BeZn2SSe2 (P3m1)

BeZn2SSe2 was derived from CdZn2SSe2 (P3m1; itself made from ZnSe by substitution) by replacing Cd by Be.

How was it computed?
Structure relaxed by r2SCAN in our DFT code. Also run on that structure: G0W0@PBE (VASP) and PBEsol+U (VASP; U = 5 eV on Zn d). Relaxed separately: PBEsol (our DFT code).

Computing times, on virtual CPUs of a shared Intel Xeon (Granite Rapids) server
Method | k-points | One run
r2SCAN (our DFT code) | 7×7×3 | 56 s on 1 CPU
PBEsol (our DFT code) | 7×7×3 | 34 s on 1 CPU
PBEsol+U (VASP) | 7×7×3 | not given
r2SCAN+D3(BJ) (our DFT code) | 7×7×3 | 30 s on 1 CPU
PBE0 (our DFT code) | 4×4×2 | 2.3 min on 1 CPU
G0W0@PBE (VASP) | 3×3×1 | not given
One run is the wall time to compute the 6-atom cell from scratch, at fixed geometry with those k-points, plus any analysis of its bands, orbitals and charges, which differs between methods.

The G0W0@PBE gap is rough, as its k-mesh is coarse. The formation energy's elemental references include the S8 molecule.

Where are the atoms?
The crystal is trigonal, P3m1 (No. 156), with a = 3.826 Å, c = 9.440 Å. Its sites are S 1a (0, 0, 0.736); Zn 1a (0, 0, 0.982), 1c (2/3, 1/3, 0.339); Se 1c (2/3, 1/3, 0.082), 1b (1/3, 2/3, 0.438); Be 1b (1/3, 2/3, 0.673). Be has 3 S at 2.29 and 1 Se at 2.22 Å.

What does the calculation predict?
Band gap (eV): r2SCAN gives 2.53, G0W0@PBE gives 3.03, PBEsol gives 1.88, PBEsol+U gives 2.05
Formation energy (eV/atom): r2SCAN gives −0.868, PBEsol gives −0.710
Volume per atom (Å³): r2SCAN gives 19.94, PBEsol gives 19.58
Mean static permittivity: r2SCAN gives 9.2, PBEsol gives 9.6
Bulk modulus (GPa): PBEsol gives 72
Harmonic-mean electron mass (m_e): r2SCAN gives 0.182, PBEsol gives 0.155, PBEsol+U gives 0.161
Harmonic-mean hole mass (m_e): r2SCAN gives 0.36, PBEsol gives 0.31, PBEsol+U gives 0.33

In r2SCAN the gap is direct; the valence edge is mainly Se p; the conduction edge is mainly Zn s and Se s.

What is known of its stability?
At 0 K, r2SCAN finds no imaginary vibration at the zone centre.